Relaxed structures: Cu2ZnSiSe4

In Cu2ZnSiSe4, one Zn atom in 4 was replaced by Ga or In. All runs used one cell of 32 atoms, in which the atoms and the lattice relaxed.

Cu2ZnSiSe4 (I-42m), relaxed in rMS-RPBEl (VASP):
{"group": "I-42m", "cell": {"a": 5.568, "c": 11.099}, "sites": [["Cu", "4d", 0, 0.5, 0.25], ["Se", "8i", 0.2359, 0.2359, 0.3742], ["Si", "2b", 0, 0, 0.5], ["Zn", "2a", 0, 0, 0]]}

Ga substituting for Zn in Cu2ZnSiSe4 (I-42m), 1 in 4, relaxed in r2SCAN (VASP):
{"group": "I-4m2", "cell": {"a": 7.895, "c": 21.946}, "sites": [["Cu", "16j", 0.2483, 0.2506, 0.3747], ["Ga", "2a", 0, 0, 0], ["Se", "8i", 0, 0.2358, 0.6874], ["Se", "8i", 0, 0.2367, 0.1873], ["Se", "8i", 0, 0.2644, 0.4378], ["Se", "8i", 0, 0.2686, 0.9355], ["Si", "4e", 0, 0, 0.2498], ["Si", "4f", 0, 0.5, 0.5009], ["Zn", "2b", 0, 0, 0.5], ["Zn", "2c", 0, 0.5, 0.25], ["Zn", "2d", 0, 0.5, 0.75]]}

Ga substituting for Zn in Cu2ZnSiSe4 (I-42m), 1 in 4, relaxed in PBEsol (VASP):
{"group": "I-4m2", "cell": {"a": 7.869, "c": 21.751}, "sites": [["Cu", "16j", 0.2484, 0.2507, 0.3747], ["Ga", "2a", 0, 0, 0], ["Se", "8i", 0, 0.2377, 0.6865], ["Se", "8i", 0, 0.2383, 0.1865], ["Se", "8i", 0, 0.2626, 0.4369], ["Se", "8i", 0, 0.2666, 0.9348], ["Si", "4e", 0, 0, 0.2499], ["Si", "4f", 0, 0.5, 0.5007], ["Zn", "2b", 0, 0, 0.5], ["Zn", "2c", 0, 0.5, 0.25], ["Zn", "2d", 0, 0.5, 0.75]]}

Ga substituting for Zn in Cu2ZnSiSe4 (I-42m), 1 in 4, relaxed in rMS-RPBEl (VASP):
{"group": "I-4m2", "cell": {"a": 7.948, "c": 22.053}, "sites": [["Cu", "16j", 0.2468, 0.2499, 0.3749], ["Ga", "2a", 0, 0, 0], ["Se", "8i", 0, 0.2346, 0.6873], ["Se", "8i", 0, 0.2363, 0.1867], ["Se", "8i", 0, 0.2651, 0.4379], ["Se", "8i", 0, 0.2707, 0.9345], ["Si", "4e", 0, 0, 0.2495], ["Si", "4f", 0, 0.5, 0.5014], ["Zn", "2b", 0, 0, 0.5], ["Zn", "2c", 0, 0.5, 0.25], ["Zn", "2d", 0, 0.5, 0.75]]}

In substituting for Zn in Cu2ZnSiSe4 (I-42m), 1 in 4, spin-polarized, relaxed in r2SCAN (VASP):
{"group": "I-4m2", "cell": {"a": 7.958, "c": 21.918}, "sites": [["Cu", "16j", 0.2424, 0.249, 0.3735], ["In", "2a", 0, 0, 0], ["Se", "8i", 0, 0.2333, 0.6888], ["Se", "8i", 0, 0.2379, 0.1866], ["Se", "8i", 0, 0.2653, 0.4388], ["Se", "8i", 0, 0.2807, 0.9303], ["Si", "4e", 0, 0, 0.2483], ["Si", "4f", 0, 0.5, 0.5023], ["Zn", "2b", 0, 0, 0.5], ["Zn", "2c", 0, 0.5, 0.25], ["Zn", "2d", 0, 0.5, 0.75]]}

In substituting for Zn in Cu2ZnSiSe4 (I-42m), 1 in 4, spin-polarized, relaxed in PBEsol (VASP):
{"group": "I-4m2", "cell": {"a": 7.924, "c": 21.744}, "sites": [["Cu", "16j", 0.2434, 0.2492, 0.3734], ["In", "2a", 0, 0, 0], ["Se", "8i", 0, 0.2354, 0.6879], ["Se", "8i", 0, 0.2393, 0.1859], ["Se", "8i", 0, 0.2622, 0.4374], ["Se", "8i", 0, 0.2782, 0.9301], ["Si", "4e", 0, 0, 0.2484], ["Si", "4f", 0, 0.5, 0.5011], ["Zn", "2b", 0, 0, 0.5], ["Zn", "2c", 0, 0.5, 0.25], ["Zn", "2d", 0, 0.5, 0.75]]}

In substituting for Zn in Cu2ZnSiSe4 (I-42m), 1 in 4, spin-polarized, relaxed in rMS-RPBEl (VASP):
{"group": "I-4m2", "cell": {"a": 8.01, "c": 22.023}, "sites": [["Cu", "16j", 0.2422, 0.2471, 0.3726], ["In", "2a", 0, 0, 0], ["Se", "8i", 0, 0.2325, 0.689], ["Se", "8i", 0, 0.2374, 0.1861], ["Se", "8i", 0, 0.2657, 0.4383], ["Se", "8i", 0, 0.282, 0.9298], ["Si", "4e", 0, 0, 0.2478], ["Si", "4f", 0, 0.5, 0.5022], ["Zn", "2b", 0, 0, 0.5], ["Zn", "2c", 0, 0.5, 0.25], ["Zn", "2d", 0, 0.5, 0.75]]}
